Computed properties of Ti5Mo3 (Im-3m)

Ti5Mo3 was built from Ta5Mo3 (Im-3m) by replacing Ta by Ti.

Method
r2SCAN: meta-GGA DFT (our DFT code), gave the structure
HSE06: hybrid DFT (our DFT code), at the r2SCAN geometry
PBEsol: plane-wave DFT (our DFT code), relaxed for itself
MACE-MPA-0: machine-learned potential, relaxed for itself

Computing times, on virtual CPUs of a shared AMD EPYC server
Method | k-points | One run
r2SCAN (our DFT code) | 8×8×8 | 29 s on 1 CPU
PBEsol (our DFT code) | 8×8×8 | 15 s on 1 CPU
r2SCAN+rVV10 (VASP) | 8×8×8 | not given
r2SCAN-L (VASP) | 8×8×8 | not given
HSE06 (our DFT code) | 7×7×7 | 39 s on 6 CPUs
MACE-MPA-0 | n/a | under 1 s on 1 CPU
PBEsol+DMFT (w2dynamics) | 12×12×12 | not given
One run is the wall time to compute the 8-atom cell from scratch, at fixed geometry with those k-points, plus any analysis of its bands, orbitals and charges, which differs between methods. DMFT's k-points and times are for primitive cells, which can have fewer atoms, and one run covers its bands and all the iterations of its loop.

HSE06 tends to make a metal's bands too wide and its moments too large, so a GGA is often nearer to measurement. The density of states is a broadened average over interpolated bands, and can be 20% or more from the value at the Fermi level itself.

Properties
Formation energy (eV/atom): r2SCAN gives −0.005, PBEsol gives −0.032, MACE-MPA-0 gives −0.007
Volume per atom (Å³): r2SCAN gives 15.98, PBEsol gives 15.52, MACE-MPA-0 gives 16.02
Bulk modulus (GPa): PBEsol gives 168, MACE-MPA-0 gives 106
Density of states at E_F (states/eV per atom): r2SCAN gives 1.54, HSE06 gives 1.10, PBEsol gives 1.62
Shear modulus (GPa): PBEsol gives 38, MACE-MPA-0 gives 8
Debye temperature from elasticity (K): PBEsol gives 314, MACE-MPA-0 gives 148

It has no band gap in r2SCAN, and the states at the Fermi level are mainly Ti d and Mo d. It has none in HSE06 either. The force field EAM disagrees on the shear modulus, giving 69 GPa. Dynamical mean-field theory (PBEsol+DMFT in w2dynamics; U = 3.2 eV and J = 0.53 eV on Mo d; U = 3.7 eV and J = 0.57 eV on Ti d) describes the paramagnet at 600 K. Such results depend on U and J. The paramagnet is a Fermi liquid. It has a mass enhancement of 1.2 and no large unscreened d moment.

Stability
At 0 K, PBEsol finds it unstable, with imaginary vibration at the zone centre (down to 36i cm⁻¹).

Structure
The crystal is cubic (Im-3m). Its primitive cell in extended XYZ format, in Å:
8
Lattice="-3.1737 3.1737 3.1737 3.1737 -3.1737 3.1737 3.1737 3.1737 -3.1737" pbc="T T T"
Mo 3.174 0 0
Mo 0 3.174 0
Mo 0 0 3.174
Ti 0 0 0
Ti 1.587 1.587 1.587
Ti -1.587 1.587 1.587
Ti 1.587 1.587 -1.587
Ti 1.587 -1.587 1.587